Crystal record: InBi5 (P-62m)

The starting structure is that of MgBi5 (P-62m), with Mg replaced by In.

Method
Structure relaxed by PBEsol in the program VASP. Relaxed separately: the machine-learned potential MACE-MPA-0.

Computing times, on virtual CPUs of a shared server
Method | k-points | One run
PBEsol (VASP) | 7×7×7 | 1.7 min on 1 CPU
r2SCAN (VASP) | 7×7×7 | 3 min on 1 CPU
MACE-MPA-0 | n/a | under 1 s on 1 CPU
One run is the wall time to compute the 6-atom cell from scratch, at fixed geometry with those k-points, plus any analysis of its bands, orbitals and charges, which differs between methods.

A machine-learned potential finds that this structure, once disturbed, distorts and gains at least 43 meV per atom. The density of states is a broadened average over interpolated bands, and can be 20% or more from the value at the Fermi level itself. The k-mesh alone can make changes of about 3% in the density of states, so its trend here is hardly resolved.

Structure
The crystal is hexagonal (P-62m). Its primitive cell in extended XYZ format, in Å:
6
Lattice="6.02 0 0 -3.01 5.2135 0 0 0 5.6477" pbc="T T T"
In 0 0 2.824
Bi 3.01 1.738 2.824
Bi 1.889 0 0
Bi 2.065 3.577 0
Bi -0.945 1.636 0
Bi 0 3.476 2.824

Properties
Property | Method and value
Formation energy (eV/atom) | PBEsol gives 0.072, MACE-MPA-0 gives 0.087
Volume per atom (Å³) | PBEsol gives 29.54, MACE-MPA-0 gives 31.12
Density of states at E_F (states/eV per atom) | PBEsol gives 0.57

It has no band gap in PBEsol, and the states at the Fermi level are mainly Bi p. With 10×10×9 k-points in place of 7×7×7, PBEsol gives a density of states at E_F of 0.49 states/eV per atom.

Stability
At 0 K, MACE-MPA-0 finds a vibration that is very soft or unstable. In PBEsol it is unstable against its elements.